Relaxed structures: Hf2NbTe6

Sheets with different numbers of layers were taken from layered Hf2NbTe6, stacked as in the bulk. Each sheet stands free in vacuum, and its atoms and in-plane lattice relaxed.

A sheet of Hf2NbTe6 (C2/m), 1 layer, relaxed in r2SCAN+D3(BJ):
9
Lattice="3.8681 0 0 -1.9341 10.0557 0 0 0 16.6591" pbc="T T F"
Te 0 2.196 6.538
Te 1.934 5.591 6.547
Te 0 8.987 6.565
Nb 0 0 8.33
Hf 1.934 3.311 8.326
Hf 0 6.745 8.333
Te 1.934 1.069 10.094
Te 0 4.465 10.112
Te 1.934 7.86 10.121

A sheet of Hf2NbTe6 (C2/m), 1 layer, relaxed in rVV10:
9
Lattice="3.9028 0 0 -1.9514 10.1374 0 0 0 16.6591" pbc="T T F"
Te 0 2.216 6.504
Te 1.951 5.637 6.517
Te 0 9.062 6.53
Nb 0 0 8.33
Hf 1.951 3.332 8.327
Hf 0 6.805 8.332
Te 1.951 1.076 10.129
Te 0 4.5 10.142
Te 1.951 7.921 10.155

A sheet of Hf2NbTe6 (C2/m), 2 layers, relaxed in r2SCAN+D3(BJ):
18
Lattice="3.8606 0 0 -1.9303 10.038 0 0 0 23.6714" pbc="T T F"
Te 0 2.186 6.544
Te 1.93 5.582 6.551
Te 0 8.976 6.572
Hf 1.93 3.302 8.331
Hf 0 6.736 8.337
Nb 1.93 10.034 8.352
Te 1.93 1.071 10.109
Te 0 4.457 10.117
Te 1.93 7.844 10.131
Te 0 6.669 13.541
Te 0 0.018 13.555
Te 1.93 3.404 13.562
Hf 1.93 1.173 15.34
Nb 0 4.479 15.32
Hf 1.93 7.777 15.334
Te 0 2.289 17.127
Te 1.93 5.537 17.1
Te 0 8.931 17.12

A sheet of Hf2NbTe6 (C2/m), 2 layers, relaxed in rVV10:
18
Lattice="3.8991 0 0 -1.9496 10.1323 0 0 0 23.6714" pbc="T T F"
Te 0 2.21 6.5
Te 1.95 5.638 6.51
Te 0 9.067 6.526
Hf 1.95 3.331 8.319
Hf 0 6.81 8.324
Nb -1.95 10.131 8.343
Te 1.95 1.084 10.135
Te 0 4.503 10.136
Te 1.95 7.919 10.155
Te 0 0.014 13.536
Te 1.95 3.433 13.537
Te 0 6.731 13.517
Nb 0 4.518 15.328
Hf 1.95 7.839 15.348
Hf 1.95 1.186 15.353
Te 1.95 5.582 17.146
Te 0 2.307 17.172
Te 0 9.011 17.162
